Relaxed structures: SrNiCu2Ga4

Films of SrNiCu2Ga4 with (10-10) faces were cut to different thicknesses. Each has the bulk's composition, and bare surfaces. Indices refer to the conventional cell of the ordered crystal (R-3m). The in-plane lattice was held at the bulk's, and all atoms relaxed.

The (10-10) surface of SrNiCu2Ga4 (R-3m), 3.6 Å film, relaxed in r2SCAN:
24
Lattice="28.0181 0 0 0 4.1171 0 0 0 15.3675" pbc="T T F"
Ga 2.591 2.059 5.295
Ni 4.832 2.059 6.043
Ga 5.899 0 6.128
Cu 3.343 0 6.224
Ga 7.373 2.059 6.16
Cu 24.359 2.059 6.408
Ga 21.929 2.059 6.679
Ga 25.671 0 7.158
Sr 0.097 2.059 7.203
Cu 12.675 2.059 7.209
Ga 15.187 2.059 7.462
Sr 9.339 0 7.684
Ni 23.348 0 7.684
Ga 3.492 2.059 7.905
Ga 21.026 0 8.209
Cu 6.003 2.059 8.158
Sr 18.582 2.059 8.164
Ga 24.768 2.059 8.689
Cu 22.338 2.059 8.959
Cu 15.336 0 9.144
Ga 12.779 0 9.239
Ga 11.306 2.059 9.208
Ni 13.847 2.059 9.325
Ga 16.087 2.059 10.072

The (10-10) surface of SrNiCu2Ga4 (R-3m), 3.6 Å film, relaxed in PBEsol:
24
Lattice="27.7596 0 0 0 4.0993 0 0 0 15.3675" pbc="T T F"
Ga 2.552 2.05 5.328
Ni 4.784 2.05 6.046
Ga 7.363 2.05 6.06
Ga 5.829 0 6.326
Cu 3.253 0 6.381
Cu 24.195 2.05 6.44
Ga 21.755 2.05 6.624
Ga 25.477 0 7.192
Sr 0.159 2.05 7.327
Cu 12.43 2.05 7.258
Ga 14.958 2.05 7.351
Sr 9.253 0 7.684
Ni 23.133 0 7.684
Ga 3.548 2.05 8.016
Sr 18.348 2.05 8.04
Cu 6.077 2.05 8.109
Ga 20.789 0 8.176
Ga 24.511 2.05 8.743
Cu 22.071 2.05 8.928
Ga 12.678 0 9.041
Cu 15.253 0 8.987
Ga 11.143 2.05 9.307
Ni 13.722 2.05 9.321
Ga 15.954 2.05 10.04

The (10-10) surface of SrNiCu2Ga4 (R-3m), 4.7 Å film, relaxed in r2SCAN:
32
Lattice="28.0181 0 0 0 4.1171 0 0 0 16.5512" pbc="T T F"
Ga 2.867 2.059 5.983
Ga 13.689 0 6.264
Ga 15.205 2.059 6.595
Sr 18.518 2.059 6.604
Ga 5.585 0 6.775
Ga 22.63 2.059 6.796
Cu 12.664 2.059 6.98
Cu 3.054 0 7.095
Ga 7.074 2.059 7.116
Ga 25.73 0 7.285
Ga 20.837 0 7.47
Ni 4.626 2.059 7.518
Cu 16.116 0 7.572
Ni 23.241 0 7.59
Sr 0.202 2.059 7.951
Cu 24.782 2.059 8.095
Cu 12.575 0 8.456
Sr 9.138 0 8.6
Ni 4.714 0 9.034
Ni 14.117 2.059 8.961
Cu 21.241 2.059 8.98
Ga 16.521 2.059 9.081
Ga 11.628 2.059 9.267
Ga 2.266 0 9.435
Cu 6.285 2.059 9.456
Cu 24.693 0 9.571
Ga 14.727 0 9.756
Ga 3.755 2.059 9.776
Sr 18.84 0 9.948
Ga 22.153 0 9.957
Ga 23.668 2.059 10.287
Ga 6.473 0 10.568

The (10-10) surface of SrNiCu2Ga4 (R-3m), 4.7 Å film, relaxed in PBEsol:
32
Lattice="27.7596 0 0 0 4.0993 0 0 0 16.5512" pbc="T T F"
Ga 2.782 2.05 6.014
Ga 13.485 0 6.373
Sr 18.299 2.05 6.634
Ga 15.01 2.05 6.675
Ga 22.4 2.05 6.696
Ga 5.513 0 6.76
Cu 2.991 0 7.135
Ga 25.501 0 7.105
Ga 7.021 2.05 7.085
Cu 12.459 2.05 7.121
Ga 20.628 0 7.418
Ni 23.031 0 7.506
Ni 4.566 2.05 7.521
Cu 15.951 0 7.639
Sr 0.166 2.05 8.008
Cu 24.573 2.05 7.958
Sr 9.088 0 8.544
Cu 12.44 0 8.593
Cu 21.061 2.05 8.913
Ni 4.687 0 9.03
Ni 13.981 2.05 9.046
Ga 16.385 2.05 9.133
Cu 24.554 0 9.43
Cu 6.263 2.05 9.417
Ga 11.511 2.05 9.446
Ga 2.232 0 9.466
Ga 3.74 2.05 9.791
Ga 14.612 0 9.855
Sr 18.714 0 9.917
Ga 22.002 0 9.876
Ga 23.528 2.05 10.179
Ga 6.471 0 10.537

The (10-10) surface of SrNiCu2Ga4 (R-3m), 5.9 Å film, relaxed in r2SCAN:
40
Lattice="28.0181 0 0 0 4.1171 0 0 0 17.7349" pbc="T T F"
Ga 7.07 2.059 6.034
Ga 2.427 2.059 6.486
Cu 12.735 2.059 6.471
Ga 15.209 2.059 6.571
Ni 4.795 2.059 6.672
Ga 22.183 2.059 6.701
Cu 24.664 2.059 6.678
Sr 18.52 2.059 6.803
Sr 9.452 0 7.193
Ga 5.741 0 7.508
Cu 3.175 0 7.642
Ga 13.357 0 7.566
Ni 23.186 0 7.61
Ga 25.649 0 7.594
Ga 20.723 0 7.802
Cu 15.901 0 7.891
Cu 6.798 2.059 8.555
Ga 11.56 2.059 8.566
Ga 4.065 2.059 8.842
Sr 0 2.059 8.867
Ni 14.009 2.059 8.867
Ga 23.953 2.059 8.893
Ga 16.458 2.059 9.168
Cu 21.221 2.059 9.18
Cu 12.117 0 9.844
Ga 7.295 0 9.933
Ga 2.369 0 10.141
Ni 4.832 0 10.125
Cu 24.843 0 10.093
Ga 14.661 0 10.169
Ga 22.277 0 10.227
Sr 18.566 0 10.542
Sr 9.499 2.059 10.931
Ga 5.835 2.059 11.034
Cu 3.354 2.059 11.057
Ni 23.223 2.059 11.063
Ga 12.809 2.059 11.164
Ga 25.591 2.059 11.249
Cu 15.284 2.059 11.264
Ga 20.948 2.059 11.701

The (10-10) surface of SrNiCu2Ga4 (R-3m), 5.9 Å film, relaxed in PBEsol:
40
Lattice="27.7596 0 0 0 4.0993 0 0 0 17.7349" pbc="T T F"
Ga 7.003 2.05 6.018
Ga 2.371 2.05 6.507
Cu 12.583 2.05 6.466
Ga 15.049 2.05 6.558
Ni 4.735 2.05 6.687
Ga 21.957 2.05 6.688
Cu 24.432 2.05 6.658
Sr 18.347 2.05 6.822
Sr 9.344 0 7.233
Ga 5.688 0 7.506
Ga 13.227 0 7.564
Ni 22.983 0 7.58
Ga 25.444 0 7.571
Cu 3.133 0 7.658
Ga 20.525 0 7.812
Cu 15.768 0 7.885
Cu 6.751 2.05 8.548
Ga 11.43 2.05 8.567
Sr 0 2.05 8.867
Ga 4.018 2.05 8.86
Ni 13.88 2.05 8.867
Ga 23.742 2.05 8.875
Ga 16.33 2.05 9.168
Cu 21.008 2.05 9.186
Cu 11.992 0 9.85
Ga 7.234 0 9.923
Cu 24.626 0 10.077
Ga 2.316 0 10.164
Ni 4.777 0 10.154
Ga 14.532 0 10.17
Ga 22.072 0 10.229
Sr 18.416 0 10.502
Sr 9.412 2.05 10.913
Ga 5.803 2.05 11.047
Ni 23.024 2.05 11.048
Cu 3.328 2.05 11.077
Ga 12.71 2.05 11.177
Ga 25.389 2.05 11.228
Cu 15.177 2.05 11.269
Ga 20.757 2.05 11.717
